Computed properties of MgNi3Sc4 (Im-3m)

This crystal was modelled from MgSc (Pm-3m) by replacing 75% of the Mg by Ni in an ordered pattern.

r2SCAN: meta-GGA DFT (VASP), gave the structure
HSE06: hybrid DFT (VASP), relaxed for itself

Computing times, on virtual CPUs of a shared Intel Xeon server
Method | k-points | One run
r2SCAN (VASP) | 7×7×7 | 2.4 min on 2 CPUs
TPSS (VASP) | 7×7×7 | 3.4 min on 4 CPUs
HSE06 (VASP) | 6×6×6 | 9.2 min on 16 CPUs
One run is the wall time to compute the 8-atom cell from scratch, at fixed geometry with those k-points, plus any analysis of its bands, orbitals and charges, which differs between methods. HSE06 (VASP) takes its exact exchange from every second k-point along each axis.

The properties listed below are for a state with no moment on Ni. The thermal expansion is from quasi-harmonic theory to first order, for the perfect crystal. Against 74 measured crystals, r2SCAN's mean coefficient was typically 10% off, and one time in ten 30% or more. PBEsol's was no worse, at 9% and 21%. The phonons were computed in supercells, with k-meshes of their own and a smearing of 0.3 eV. The learned potential's expansion is only a rough guide: typically 10% off PBEsol's, and at times a third or more. A metal's electrons add a small part, which the learned potential leaves out. The heat capacity is that of harmonic phonons and any free electrons at the static lattice, with the work of expansion. Against 65 measured crystals, the heat capacity in r2SCAN or PBEsol was typically 1.5% off, and one time in ten 5% or more. HSE06 tends to make a metal's bands too wide and its moments too large, so a GGA is often nearer to measurement.

The crystal is cubic (Im-3m). Its primitive cell in POSCAR format:
MgNi3Sc4
1.0
3.2396 3.2396 3.2396
-3.2396 3.2396 -3.2396
-3.2396 3.2396 3.2396
Ni Mg Sc
3 1 4
Direct
0.5 0 0
0.5 0.5 0.5
0 0 0.5
0 0.5 0
0 0 0
0 0.5 0.5
0.5 0 0.5
0.5 0.5 0

Property | Method and value
Formation energy (eV/atom) | r2SCAN gives −0.280, HSE06 gives −0.303
Volume per atom (Å³) | r2SCAN gives 17.00, HSE06 gives 17.07
Mean linear thermal expansion coefficient at 300 K (10⁻⁶/K) | r2SCAN gives 14.9
Heat capacity at constant pressure at 300 K (J/(K·mol of atoms)) | r2SCAN gives 24.4

It has no band gap in r2SCAN, and the states at the Fermi level are mainly Ni d and Sc d. It has none in HSE06 either. LDA in the program GPAW has no result, as it didn't converge within the allowed steps.

At 0 K, r2SCAN finds no imaginary vibration at the zone centre. Its r2SCAN energy of mixing from MgSc and NiSc in the Pm-3m structure is +102 meV/atom.